Relaxed structures: Ga6P3As2Sb

One point defect at a time was put into Ga6P3As2Sb: Ga vacancy (site 1 of 6); Ga vacancy (site 5 of 6); As vacancy (site 1 of 2). The perfect cell has 36 atoms. Its lattice was held, and the atoms relaxed.

A neutral Ga vacancy (site 1 of 6) in Ga6P3As2Sb (Cm), 36-atom cell, relaxed in r2SCAN:
35
Lattice="-6.6139 -5.981 -0.0014 6.6139 -5.981 0.0014 -4.8075 0 10.1901" pbc="T T T"
Ga -0.05 -8.015 0.077
Ga -0.05 -3.947 0.077
P -0.557 -10.021 1.222
P -0.557 -1.941 1.222
P -0.59 -5.981 1.262
Ga -2.944 -5.981 1.588
Ga -2.838 -9.944 1.67
Ga -2.838 -2.018 1.67
As -3.622 -7.958 2.903
As 3.017 -5.981 2.881
As -3.622 -4.005 2.903
Ga 0.541 -9.96 3.31
Ga 0.541 -2.002 3.31
Ga 0.584 -5.981 3.366
P 0.042 -7.979 4.613
P -6.576 -5.981 4.61
P 0.042 -3.983 4.613
Ga -2.267 -7.985 4.896
Ga -8.89 -5.981 4.905
Ga -2.267 -3.977 4.896
Sb -3.036 -9.967 6.428
Sb -3.022 -5.981 6.405
Sb -3.036 -1.995 6.428
Ga 0.969 -7.929 6.85
Ga -5.622 -5.981 6.844
Ga 0.969 -4.033 6.85
P -6.038 -7.981 8.122
P 0.619 -5.981 8.134
P -6.038 -3.981 8.122
Ga -8.321 -7.879 8.706
Ga -1.63 -5.981 8.653
Ga -8.321 -4.083 8.706
As -2.409 -7.984 9.819
As -2.409 -3.978 9.819
As -9.276 -5.981 9.877

A neutral Ga vacancy (site 1 of 6) in Ga6P3As2Sb (Cm), 36-atom cell, relaxed in PBEsol:
35
Lattice="-6.598 -5.968 -0.004 6.598 -5.968 0.004 -4.792 0 10.1581" pbc="T T T"
Ga -0.058 -8.005 0.088
Ga -0.058 -3.931 0.088
P -0.522 -10.059 1.17
P -0.522 -1.877 1.17
P -0.601 -5.968 1.252
Ga -2.953 -5.968 1.566
Ga -2.799 -9.92 1.656
Ga -2.799 -2.016 1.656
As -3.618 -7.946 2.881
As 3.009 -5.968 2.86
As -3.618 -3.99 2.881
Ga 0.529 -9.933 3.284
Ga 0.529 -2.003 3.284
Ga 0.576 -5.968 3.353
P 0.05 -7.962 4.601
P -6.549 -5.968 4.586
P 0.05 -3.974 4.601
Ga -2.257 -7.961 4.875
Ga -8.862 -5.968 4.889
Ga -2.257 -3.975 4.875
Sb -3.033 -9.937 6.417
Sb -3.009 -5.968 6.404
Sb -3.033 -1.999 6.417
Ga 0.954 -7.902 6.842
Ga -5.612 -5.968 6.823
Ga 0.954 -4.034 6.842
P -6.026 -7.962 8.102
P -6.026 -3.974 8.102
P 0.688 -5.968 8.177
Ga -1.583 -5.968 8.629
Ga -8.304 -7.846 8.701
Ga -8.304 -4.09 8.701
As -2.403 -7.961 9.786
As -2.403 -3.975 9.786
As -9.348 -5.968 9.853

A neutral Ga vacancy (site 5 of 6) in Ga6P3As2Sb (Cm), 36-atom cell, relaxed in r2SCAN:
35
Lattice="-6.6139 -5.981 -0.0014 6.6139 -5.981 0.0014 -4.8075 0 10.1901" pbc="T T T"
P -0.574 -9.975 1.263
P -0.562 -5.981 1.259
P -0.574 -1.987 1.263
Ga -2.9 -9.982 1.682
Ga -2.929 -5.981 1.667
Ga -2.9 -1.98 1.682
As -3.601 -7.982 2.916
As 3.038 -5.981 2.936
As -3.601 -3.981 2.916
Ga 0.566 -9.988 3.38
Ga 0.577 -5.981 3.405
Ga 0.566 -1.974 3.38
P -6.423 -5.981 4.628
P -0.017 -7.954 4.665
P -0.017 -4.008 4.665
Ga -8.729 -5.981 4.894
Ga -2.377 -7.845 5.004
Ga -2.377 -4.117 5.004
Sb -3.002 -9.987 6.383
Sb -3.002 -1.975 6.383
Sb -3.731 -5.981 6.553
Ga 1.013 -7.972 6.87
Ga 1.013 -3.99 6.87
P -5.889 -7.948 8.066
P 0.481 -5.981 8.092
P -5.889 -4.014 8.066
Ga -1.861 -5.981 8.548
Ga -8.195 -7.946 8.569
Ga -8.195 -4.016 8.569
As -2.377 -8.006 9.808
As -8.998 -5.981 9.779
As -2.377 -3.957 9.808
Ga -4.835 -8.006 10.184
Ga 1.753 -5.981 10.185
Ga -4.835 -3.956 10.184

A neutral Ga vacancy (site 5 of 6) in Ga6P3As2Sb (Cm), 36-atom cell, relaxed in PBEsol:
35
Lattice="-6.598 -5.968 -0.004 6.598 -5.968 0.004 -4.792 0 10.1581" pbc="T T T"
P -0.566 -9.953 1.256
P -0.553 -5.968 1.254
P -0.566 -1.983 1.256
Ga -2.885 -9.96 1.676
Ga -2.919 -5.968 1.659
Ga -2.885 -1.976 1.676
As -3.588 -7.964 2.913
As 3.037 -5.968 2.933
As -3.588 -3.972 2.913
Ga 0.565 -9.966 3.376
Ga 0.58 -5.968 3.401
Ga 0.565 -1.97 3.376
P -6.378 -5.968 4.644
P -0.019 -7.936 4.654
P -0.019 -4 4.654
Ga -8.694 -5.968 4.881
Ga -2.379 -7.774 5.012
Ga -2.379 -4.162 5.012
Sb -2.991 -9.954 6.355
Sb -2.991 -1.982 6.355
Sb -3.845 -5.968 6.57
Ga 1.013 -7.956 6.848
Ga 1.013 -3.98 6.848
P -5.85 -7.903 8.02
P -5.85 -4.033 8.02
P 0.474 -5.968 8.062
Ga -8.16 -7.926 8.529
Ga -1.873 -5.968 8.495
Ga -8.16 -4.01 8.529
As -8.976 -5.968 9.736
As -2.359 -7.991 9.77
As -2.359 -3.945 9.77
Ga -4.812 -7.988 10.15
Ga 1.747 -5.968 10.147
Ga -4.812 -3.948 10.15

A neutral As vacancy (site 1 of 2) in Ga6P3As2Sb (Cm), 36-atom cell, relaxed in r2SCAN:
35
Lattice="-6.6139 -5.981 -0.0014 6.6139 -5.981 0.0014 -4.8075 0 10.1901" pbc="T T T"
Ga 0.003 -7.993 0.023
Ga 6.592 -5.981 0.029
Ga 0.003 -3.969 0.023
P -0.574 -9.971 1.279
P -0.595 -5.981 1.253
P -0.574 -1.991 1.279
Ga -2.956 -5.981 1.677
Ga -2.878 -10.109 1.983
Ga -2.878 -1.853 1.983
As -3.557 -7.961 2.963
As -3.557 -4.002 2.963
Ga -5.982 -7.94 3.354
Ga -5.982 -4.022 3.354
Ga 0.167 -5.981 3.483
Ga 4.099 -5.981 4.013
P -6.703 -5.981 4.54
P 0.035 -8.008 4.653
P 0.035 -3.954 4.653
Ga -2.324 -7.981 5.022
Ga -2.324 -3.981 5.022
Sb -2.954 -10.178 6.214
Sb -2.954 -1.784 6.214
Sb -3.057 -5.981 6.465
Ga 1.112 -7.957 6.837
Ga -5.681 -5.981 6.776
Ga 1.112 -4.005 6.837
P -6.024 -7.982 8.105
P 0.571 -5.981 8.123
P -6.024 -3.98 8.105
Ga -8.339 -7.997 8.593
Ga -8.339 -3.965 8.593
Ga -1.729 -5.981 8.701
As -9.006 -5.981 9.8
As -2.341 -7.955 9.979
As -2.341 -4.007 9.979

A neutral As vacancy (site 1 of 2) in Ga6P3As2Sb (Cm), 36-atom cell, relaxed in PBEsol:
35
Lattice="-6.598 -5.968 -0.004 6.598 -5.968 0.004 -4.792 0 10.1581" pbc="T T T"
Ga 0 -7.976 0.022
Ga 6.57 -5.968 0.033
Ga 0 -3.96 0.022
P -0.589 -5.968 1.246
P -0.58 -9.95 1.276
P -0.58 -1.986 1.276
Ga -2.941 -5.968 1.676
Ga -2.88 -10.096 1.981
Ga -2.88 -1.84 1.981
As -3.549 -7.944 2.958
As -3.549 -3.992 2.958
Ga -5.973 -7.918 3.346
Ga -5.973 -4.018 3.346
Ga 0.193 -5.968 3.471
Ga 4.065 -5.968 3.957
P -6.715 -5.968 4.527
P 0.046 -7.995 4.642
P 0.046 -3.941 4.642
Ga -2.308 -7.967 5.013
Ga -2.308 -3.969 5.013
Sb -2.926 -10.188 6.187
Sb -2.926 -1.748 6.187
Sb -3.058 -5.968 6.45
Ga -5.684 -5.968 6.749
Ga 1.125 -7.939 6.815
Ga 1.125 -3.997 6.815
P -6.002 -7.966 8.075
P 0.574 -5.968 8.095
P -6.002 -3.97 8.075
Ga -8.313 -7.982 8.567
Ga -8.313 -3.954 8.567
Ga -1.723 -5.968 8.677
As -8.982 -5.968 9.77
As -2.331 -7.941 9.954
As -2.331 -3.995 9.954
